Relaxed structures: Ti2Pd3

Films of Ti2Pd3 with (110) faces were cut to different thicknesses. Each has the bulk's composition, and bare surfaces. The in-plane lattice was held at the bulk's, and all atoms relaxed.

The (110) surface of Ti2Pd3 (Cmcm), 4.4 Å film, relaxed in r2SCAN:
10
Lattice="4.5975 0 0 0 7.5158 0 0 0 16.6021" pbc="T T F"
Pd 3.448 4.421 6.543
Ti 1.149 5.688 6.761
Pd 3.448 7.047 7.434
Ti 1.149 1.144 7.66
Pd 3.448 2.24 8.305
Pd 1.149 3.778 8.298
Ti 3.448 4.874 8.942
Pd 1.149 6.488 9.168
Ti 3.448 0.331 9.841
Pd 1.149 1.598 10.059

The (110) surface of Ti2Pd3 (Cmcm), 4.4 Å film, relaxed in PBEsol:
10
Lattice="4.5616 0 0 0 7.4268 0 0 0 16.6021" pbc="T T F"
Pd 3.421 4.367 6.573
Ti 1.14 5.631 6.752
Pd 3.421 6.967 7.44
Ti 1.14 1.131 7.631
Pd 3.421 2.211 8.316
Pd 1.14 3.736 8.286
Ti 3.421 4.816 8.972
Pd 1.14 6.407 9.163
Ti 3.421 0.317 9.85
Pd 1.14 1.581 10.029

The (110) surface of Ti2Pd3 (Cmcm), 8.9 Å film, relaxed in r2SCAN:
20
Lattice="4.5975 0 0 0 7.5158 0 0 0 21.0498" pbc="T T F"
Pd 3.448 4.394 6.554
Ti 1.149 5.659 6.757
Pd 3.448 7.018 7.436
Ti 1.149 1.102 7.637
Pd 3.448 2.171 8.204
Pd 1.149 3.738 8.363
Ti 3.448 4.872 8.99
Pd 1.149 6.445 9.204
Ti 3.448 0.304 9.973
Pd 1.149 1.542 10.148
Pd 3.448 2.98 10.901
Ti 1.149 4.218 11.077
Pd 3.448 5.593 11.846
Ti 1.149 7.165 12.06
Pd 3.448 0.783 12.686
Pd 1.149 2.35 12.846
Ti 3.448 3.419 13.413
Pd 1.149 5.019 13.613
Ti 3.448 6.379 14.292
Pd 1.149 0.128 14.496

The (110) surface of Ti2Pd3 (Cmcm), 8.9 Å film, relaxed in PBEsol:
20
Lattice="4.5616 0 0 0 7.4268 0 0 0 21.0498" pbc="T T F"
Pd 3.421 4.357 6.586
Ti 1.14 5.622 6.75
Pd 3.421 6.96 7.447
Ti 1.14 1.117 7.606
Pd 3.421 2.169 8.252
Pd 1.14 3.716 8.343
Ti 3.421 4.827 9.019
Pd 1.14 6.384 9.189
Ti 3.421 0.294 9.992
Pd 1.14 1.544 10.111
Pd 3.421 2.924 10.939
Ti 1.14 4.174 11.058
Pd 3.421 5.511 11.861
Ti 1.14 7.068 12.031
Pd 3.421 0.752 12.706
Pd 1.14 2.299 12.798
Ti 3.421 3.351 13.444
Pd 1.14 4.935 13.603
Ti 3.421 6.273 14.3
Pd 1.14 0.111 14.464

The (110) surface of Ti2Pd3 (Cmcm), 13.3 Å film, relaxed in r2SCAN:
30
Lattice="4.5975 0 0 0 7.5158 0 0 0 25.4974" pbc="T T F"
Pd 3.448 4.381 6.554
Ti 1.149 5.649 6.754
Pd 3.448 7.006 7.426
Ti 1.149 1.091 7.623
Pd 3.448 2.155 8.199
Pd 1.149 3.725 8.349
Ti 3.448 4.857 8.994
Pd 1.149 6.429 9.196
Ti 3.448 0.291 9.971
Pd 1.149 1.532 10.136
Pd 3.448 2.959 10.895
Ti 1.149 4.194 11.063
Pd 3.448 5.566 11.842
Ti 1.149 7.123 12.041
Pd 3.448 0.718 12.634
Pd 1.149 2.307 12.863
Ti 3.448 3.417 13.456
Pd 1.149 4.974 13.656
Ti 3.448 6.346 14.434
Pd 1.149 0.066 14.602
Pd 3.448 1.492 15.362
Ti 1.149 2.734 15.527
Pd 3.448 4.111 16.301
Ti 1.149 5.683 16.504
Pd 3.448 6.815 17.149
Pd 1.149 0.87 17.298
Ti 3.448 1.933 17.874
Pd 1.149 3.534 18.072
Ti 3.448 4.891 18.743
Pd 1.149 6.159 18.944

The (110) surface of Ti2Pd3 (Cmcm), 13.3 Å film, relaxed in PBEsol:
30
Lattice="4.5616 0 0 0 7.4268 0 0 0 25.4974" pbc="T T F"
Pd 3.421 4.352 6.59
Ti 1.14 5.621 6.75
Pd 3.421 6.955 7.445
Ti 1.14 1.114 7.602
Pd 3.421 2.16 8.25
Pd 1.14 3.712 8.334
Ti 3.421 4.822 9.025
Pd 1.14 6.378 9.188
Ti 3.421 0.292 10.002
Pd 1.14 1.546 10.105
Pd 3.421 2.911 10.934
Ti 1.14 4.166 11.048
Pd 3.421 5.502 11.858
Ti 1.14 7.051 12.018
Pd 3.421 0.709 12.678
Pd 1.14 2.279 12.819
Ti 3.421 3.364 13.48
Pd 1.14 4.913 13.639
Ti 3.421 6.249 14.45
Pd 1.14 0.077 14.564
Pd 3.421 1.443 15.392
Ti 1.14 2.697 15.496
Pd 3.421 4.037 16.309
Ti 1.14 5.593 16.473
Pd 1.14 0.828 17.247
Pd 3.421 6.703 17.163
Ti 3.421 1.875 17.896
Pd 1.14 3.46 18.053
Ti 3.421 4.794 18.747
Pd 1.14 6.063 18.907

The (110) surface of Ti2Pd3 (Cmcm), 17.8 Å film, relaxed in r2SCAN:
40
Lattice="4.5975 0 0 0 7.5158 0 0 0 29.9451" pbc="T T F"
Pd 3.448 4.366 6.551
Ti 1.149 5.635 6.745
Pd 3.448 6.991 7.42
Ti 1.149 1.077 7.618
Pd 3.448 2.14 8.198
Pd 1.149 3.712 8.343
Ti 3.448 4.842 8.991
Pd 1.149 6.417 9.185
Ti 3.448 0.271 9.966
Pd 1.149 1.519 10.129
Pd 3.448 2.942 10.897
Ti 1.149 4.182 11.06
Pd 3.448 5.551 11.837
Ti 1.149 7.11 12.033
Pd 3.448 0.699 12.629
Pd 1.149 2.288 12.853
Ti 3.448 3.399 13.462
Pd 1.149 4.955 13.65
Ti 3.448 6.328 14.428
Pd 1.149 0.055 14.596
Pd 3.448 1.472 15.349
Ti 1.149 2.715 15.517
Pd 3.448 4.088 16.295
Ti 1.149 5.644 16.483
Pd 3.448 6.755 17.092
Pd 1.149 0.828 17.316
Ti 3.448 1.933 17.912
Pd 1.149 3.492 18.108
Ti 3.448 4.861 18.885
Pd 1.149 6.101 19.048
Pd 3.448 0.008 19.816
Ti 1.149 1.256 19.979
Pd 3.448 2.626 20.76
Ti 1.149 4.2 20.954
Pd 3.448 5.331 21.602
Pd 1.149 6.903 21.747
Ti 3.448 0.45 22.327
Pd 1.149 2.052 22.525
Ti 3.448 3.408 23.2
Pd 1.149 4.677 23.394

The (110) surface of Ti2Pd3 (Cmcm), 17.8 Å film, relaxed in PBEsol:
40
Lattice="4.5616 0 0 0 7.4268 0 0 0 29.9451" pbc="T T F"
Pd 3.421 4.353 6.593
Ti 1.14 5.623 6.748
Pd 3.421 6.957 7.444
Ti 1.14 1.116 7.601
Pd 3.421 2.161 8.254
Pd 1.14 3.715 8.334
Ti 3.421 4.823 9.028
Pd 1.14 6.381 9.185
Ti 3.421 0.287 10.001
Pd 1.14 1.547 10.103
Pd 3.421 2.908 10.941
Ti 1.14 4.167 11.049
Pd 3.421 5.5 11.858
Ti 1.14 7.051 12.016
Pd 3.421 0.704 12.678
Pd 1.14 2.276 12.813
Ti 3.421 3.36 13.491
Pd 1.14 4.908 13.639
Ti 3.421 6.245 14.454
Pd 1.14 0.08 14.56
Pd 3.421 1.429 15.385
Ti 1.14 2.691 15.491
Pd 3.421 4.028 16.306
Ti 1.14 5.575 16.454
Pd 3.421 6.66 17.132
Pd 1.14 0.805 17.267
Ti 3.421 1.885 17.929
Pd 1.14 3.436 18.087
Ti 3.421 4.769 18.896
Pd 1.14 6.027 19.004
Pd 3.421 7.389 19.842
Ti 1.14 1.222 19.944
Pd 3.421 2.555 20.76
Ti 1.14 4.112 20.917
Pd 3.421 5.221 21.611
Pd 1.14 6.774 21.691
Ti 3.421 0.393 22.345
Pd 1.14 1.979 22.501
Ti 3.421 3.313 23.197
Pd 1.14 4.583 23.352
